Crystal record: Pb2MgIrO6 (Fm-3m)

This crystal was built from Sr2MgIrO6 (Fm-3m) by replacing Sr by Pb.

How was it computed?
PBE: plane-wave DFT (VASP), gave the structure
MACE-MPA-0: machine-learned potential, relaxed for itself

Computing times, on virtual CPUs of a shared server
Method | k-points | One run
PBE (VASP) | 7×7×7 | 93 s on 1 CPU
LAK (VASP) | 7×7×7 | 4 min on 1 CPU
MACE-MPA-0 | n/a | under 1 s on 1 CPU
One run is the wall time to compute the 10-atom cell from scratch, at fixed geometry with those k-points, plus any analysis of its bands, orbitals and charges, which differs between methods.

A machine-learned potential finds that this structure, once disturbed, distorts and gains at least 34 meV per atom. The density of states is a broadened average over interpolated bands, and can be 20% or more from the value at the Fermi level itself.

Where are the atoms?
Cubic, Fm-3m (No. 225), with a = 8.002 Å
O 24e (0, 0, 0.258)
Mg 4a (0, 0, 0)
Pb 8c (1/4, 1/4, 1/4)
Ir 4b (0, 0, 1/2)

What is known of its stability?
At 0 K, MACE-MPA-0 finds it unstable, with imaginary vibration at the zone centre (down to 162i cm⁻¹).

What does the calculation predict?
Property | PBE | MACE-MPA-0
Formation energy (eV/atom) | −1.259 | −1.390
Volume per atom (Å³) | 12.81 | 12.84
Density of states at E_F (states/eV per atom) | 0.60 | n/a

It has no band gap in PBE, and the states at the Fermi level are mainly Ir d and O p.